Crystal record: Ba4Ca3Mg13Ni4 (P4/m)

The starting structure is that of Ca7Ni4Sn13 (P4/m), with the Ca on one of its sites replaced by Ba, and Sn replaced by Mg.

Method
VASP relaxed the atoms and the lattice in PBE, with PBE PAW potentials (Mg, Ca_pv, Ni_pv, Ba_sv_GW), a 520 eV cutoff, Gaussian smearing of 0.1 eV and 2×2×5 k-points along the computed cell's own vectors. The spins are collinear and spin–orbit coupling is left out, so no moment has an orbital part. An atom's moment is the part within a sphere round it, so the atoms' moments needn't add up to the cell's.

Computing times, on virtual CPUs of a shared Intel Xeon server
Method | k-points | Work | Runs | Total CPU time
PBE (VASP) | 2×2×5 | 1 cell of 24 atoms, relaxed | 5 | 4.2 h
A total includes any relaxation, mostly from another method's geometry, and further runs for band edges, spin states, other properties or references, whose cells and meshes can differ.

The PBE formation energy is against the pure elements, each relaxed by the same method, and has no fitted corrections. In a test on known compounds, such values lay typically 0.05 eV per atom from measured enthalpies, and over 0.18 in one case of ten. It doesn't show whether the crystal is stable against other compounds.

Results
Property | Method and value
Net spin moment of the 24-atom cell | PBE gives 0.00 μB
Formation energy | PBE gives −0.018 eV/atom
Volume | PBE gives 28.38 Å³ per atom

In PBE the state given has no atom with a moment of 0.1 μB or more, and no gap or one of under 0.1 eV. Its spins started with sizes of 1.5 μB on Ni. The crystal was first relaxed from a start with parallel spins, and two other patterns of signs were then tried at that geometry. Both ended with much the same moments as the first. An order that wasn't tried may lie lower. The relaxation kept the symmetry of the atoms and their starting spins. Any distortions of under 0.02 Å were then averaged out.

Structure
The crystal is tetragonal (P4/m). Its 24-atom cell in extended XYZ format, in Å:
24
Lattice="11.8116 0 0 0 11.8116 0 0 0 4.8828" pbc="T T T"
Mg 0.664 3.836 2.441
Mg 11.147 7.976 2.441
Mg 2.455 6.683 2.441
Mg 6.682 3.603 0
Mg 8.208 6.682 0
Mg 9.356 5.128 2.441
Mg 7.976 0.664 2.441
Mg 0 0 2.441
Mg 3.836 11.147 2.441
Mg 5.13 8.208 0
Mg 6.683 9.356 2.441
Mg 3.603 5.13 0
Mg 5.128 2.455 2.441
Ca 5.906 5.906 2.441
Ca 0 5.906 0
Ca 5.906 0 0
Ni 8.599 7.589 2.441
Ni 4.222 8.599 2.441
Ni 7.589 3.212 2.441
Ni 3.212 4.222 2.441
Ba 9.924 2.394 0
Ba 9.417 9.924 0
Ba 1.887 9.417 0
Ba 2.394 1.887 0

Spin moments in μB, in the same order of atoms:
PBE: 0.00 0.00 0.00 0.00 0.00 0.00 0.00 0.00 0.00 0.00 0.00 0.00 0.00 0.00 0.00 0.00 0.00 0.00 0.00 0.00 0.00 0.00 0.00 0.00